Hexagonal TaMoSi from first principles

The starting structure is a calculated one from the Open Quantum Materials Database.

How was it computed?
r2SCAN: meta-GGA DFT (our DFT code), gave the structure
HSE06: hybrid DFT (our DFT code), relaxed for itself

Computing times, on virtual CPUs of a shared AMD EPYC server
Method | k-points | One run
r2SCAN (our DFT code) | 5×5×9 | 36 s on 1 CPU
MS2 (VASP) | 5×5×9 | not given
HSE06 (our DFT code) | 5×5×9 | 68 s on 4 CPUs
HISS (our DFT code) | 5×5×9 | 75 s on 4 CPUs
PBEsol+DMFT (w2dynamics) | 12×6×6 | not given
One run is the wall time to compute the 9-atom cell from scratch, at fixed geometry with those k-points, plus any analysis of its bands, orbitals and charges, which differs between methods. DMFT's k-points and times are for primitive cells, which can have fewer atoms, and one run covers its bands and all the iterations of its loop.

The resistivity is only the part that phonons cause in a perfect, ordered crystal, by the Boltzmann equation with harmonic phonons and no thermal expansion. In tests, half of 74 compounds measured 1.1 to 2 times r2SCAN's value, or 1.2 to 2.1 times PBEsol's, in part from their defects. A quarter measured more, carbides often several times as much, and a few about a third less than was computed. Spin-orbit coupling is left out, and can matter with Ta: in tests with Ta, W, Re, Ir and Pt, leaving it out put the resistivity 4 to 36% low. The mean over directions is the inverse of the mean conductivity, and is near a polycrystal's value. HSE06 tends to make a metal's bands too wide and its moments too large, so a GGA is often nearer to measurement.

What does the calculation predict?
Property | Method and value
Formation energy (eV/atom) | r2SCAN gives −0.567, HSE06 gives −0.630
Volume per atom (Å³) | r2SCAN gives 15.23, HSE06 gives 15.11
Resistivity from phonons at 300 K (mean over directions), in μΩ cm | r2SCAN gives 58.0
Bulk modulus (GPa) | HSE06 gives 252

It has no band gap in r2SCAN, and the states at the Fermi level are mainly Mo d and Ta d. It has none in HSE06 or HISS either. Dynamical mean-field theory (PBEsol+DMFT in w2dynamics; U = 3.2 eV and J = 0.53 eV on Mo d) describes the paramagnet at 600 K. Such results depend on U and J. The paramagnet is a Fermi liquid. It has a mass enhancement of 1.1 and no large unscreened d moment.

What is known of its stability?
At 0 K, r2SCAN finds no imaginary vibration in a supercell of 144 atoms, though the machine-learned potential PET-OMAD-S finds it unstable, with imaginary vibration in a supercell of 18 atoms (down to 39i cm⁻¹).

Where are the atoms?
The crystal is hexagonal (P-62m). Its primitive cell in POSCAR format:
TaMoSi
1.0
6.913 0 0
-3.4565 5.9869 0
0 0 3.3126
Si Mo Ta
3 3 3
Direct
0 0 0
0.3333 0.6667 0.5
0.6667 0.3333 0.5
0.7407 0 0.5
0.2593 0.2593 0.5
0 0.7407 0.5
0.4015 0 0
0.5985 0.5985 0
0 0.4015 0